Relaxed structures: Ti2WGe2

In Ti2WGe2, one Ti atom in 12 was replaced by V, Zr or Hf. All runs used one cell of 30 atoms, in which the atoms and the lattice relaxed.

V substituting for Ti in Ti2WGe2 (P4/mbm), 1 in 12, relaxed in r2SCAN:
{"group": "Amm2", "cell": {"a": 10.493, "b": 9.395, "c": 9.36}, "sites": [["Ge", "2b", 0.5, 0, 0.1324], ["Ge", "2b", 0.5, 0, 0.8672], ["Ge", "4c", 0.1634, 0, 0.8652], ["Ge", "4c", 0.1661, 0, 0.1324], ["Ge", "4e", 0.5, 0.1328, 0.5007], ["Ge", "8f", 0.1655, 0.1318, 0.5011], ["Ti", "2a", 0, 0, 0.3299], ["Ti", "4c", 0.3319, 0, 0.6707], ["Ti", "4c", 0.3327, 0, 0.3302], ["Ti", "4d", 0, 0.1715, 0.0002], ["Ti", "8f", 0.3319, 0.1708, 0.9993], ["V", "2a", 0, 0, 0.6686], ["W", "4e", 0.5, 0.2496, 0.2502], ["W", "8f", 0.1634, 0.2499, 0.2503]]}

V substituting for Ti in Ti2WGe2 (P4/mbm), 1 in 12, relaxed in PBEsol:
{"group": "Amm2", "cell": {"a": 10.36, "b": 9.365, "c": 9.333}, "sites": [["Ge", "2b", 0.5, 0, 0.1326], ["Ge", "2b", 0.5, 0, 0.8668], ["Ge", "4c", 0.1633, 0, 0.865], ["Ge", "4c", 0.1664, 0, 0.1327], ["Ge", "4e", 0.5, 0.133, 0.5008], ["Ge", "8f", 0.1655, 0.1322, 0.5011], ["Ti", "2a", 0, 0, 0.3301], ["Ti", "4c", 0.3319, 0, 0.6704], ["Ti", "4c", 0.3328, 0, 0.3307], ["Ti", "4d", 0, 0.1709, 0.0006], ["Ti", "8f", 0.3319, 0.1704, 0.9991], ["V", "2a", 0, 0, 0.6679], ["W", "4e", 0.5, 0.2495, 0.2503], ["W", "8f", 0.1635, 0.2499, 0.2503]]}

Zr substituting for Ti in Ti2WGe2 (P4/mbm), 1 in 12, relaxed in r2SCAN:
{"group": "Amm2", "cell": {"a": 10.639, "b": 9.382, "c": 9.431}, "sites": [["Ge", "2b", 0.5, 0, 0.1325], ["Ge", "2b", 0.5, 0, 0.8671], ["Ge", "4c", 0.1668, 0, 0.1338], ["Ge", "4c", 0.173, 0, 0.8721], ["Ge", "4e", 0.5, 0.1322, 0.4994], ["Ge", "8f", 0.1698, 0.1345, 0.497], ["Ti", "2a", 0, 0, 0.3293], ["Ti", "4c", 0.3344, 0, 0.6705], ["Ti", "4c", 0.3349, 0, 0.3276], ["Ti", "4d", 0, 0.1703, 0.9997], ["Ti", "8f", 0.3359, 0.1706, 0.0018], ["W", "4e", 0.5, 0.2498, 0.7498], ["W", "8f", 0.1724, 0.2499, 0.2493], ["Zr", "2a", 0, 0, 0.673]]}

Zr substituting for Ti in Ti2WGe2 (P4/mbm), 1 in 12, relaxed in PBEsol:
{"group": "Amm2", "cell": {"a": 10.505, "b": 9.35, "c": 9.399}, "sites": [["Ge", "2b", 0.5, 0, 0.1329], ["Ge", "2b", 0.5, 0, 0.867], ["Ge", "4c", 0.1665, 0, 0.134], ["Ge", "4c", 0.1732, 0, 0.8718], ["Ge", "4e", 0.5, 0.1325, 0.4993], ["Ge", "8f", 0.1699, 0.1346, 0.497], ["Ti", "2a", 0, 0, 0.3299], ["Ti", "4c", 0.3346, 0, 0.67], ["Ti", "4c", 0.3349, 0, 0.328], ["Ti", "4d", 0, 0.1701, 0.9993], ["Ti", "8f", 0.3359, 0.1702, 0.002], ["W", "4e", 0.5, 0.2497, 0.7497], ["W", "8f", 0.1721, 0.25, 0.2492], ["Zr", "2a", 0, 0, 0.6728]]}

Hf substituting for Ti in Ti2WGe2 (P4/mbm), 1 in 12, relaxed in r2SCAN:
{"group": "Amm2", "cell": {"a": 10.622, "b": 9.378, "c": 9.424}, "sites": [["Ge", "2b", 0.5, 0, 0.1326], ["Ge", "2b", 0.5, 0, 0.8672], ["Ge", "4c", 0.1667, 0, 0.1337], ["Ge", "4c", 0.1723, 0, 0.8716], ["Ge", "4e", 0.5, 0.1323, 0.4994], ["Ge", "8f", 0.1694, 0.1341, 0.4973], ["Hf", "2a", 0, 0, 0.6731], ["Ti", "2a", 0, 0, 0.3293], ["Ti", "4c", 0.3343, 0, 0.6705], ["Ti", "4c", 0.3347, 0, 0.3279], ["Ti", "4d", 0, 0.1703, 0.9998], ["Ti", "8f", 0.3355, 0.1706, 0.0016], ["W", "4e", 0.5, 0.2498, 0.7498], ["W", "8f", 0.1706, 0.2497, 0.7492]]}

Hf substituting for Ti in Ti2WGe2 (P4/mbm), 1 in 12, relaxed in PBEsol:
{"group": "Amm2", "cell": {"a": 10.493, "b": 9.346, "c": 9.392}, "sites": [["Ge", "2b", 0.5, 0, 0.1329], ["Ge", "2b", 0.5, 0, 0.8671], ["Ge", "4c", 0.1665, 0, 0.134], ["Ge", "4c", 0.1727, 0, 0.8715], ["Ge", "4e", 0.5, 0.1326, 0.4993], ["Ge", "8f", 0.1695, 0.1344, 0.4972], ["Hf", "2a", 0, 0, 0.6729], ["Ti", "2a", 0, 0, 0.3299], ["Ti", "4c", 0.3345, 0, 0.67], ["Ti", "4c", 0.3347, 0, 0.3282], ["Ti", "4d", 0, 0.1701, 0.9994], ["Ti", "8f", 0.3355, 0.1702, 0.0018], ["W", "4e", 0.5, 0.2497, 0.7497], ["W", "8f", 0.1707, 0.2497, 0.7492]]}
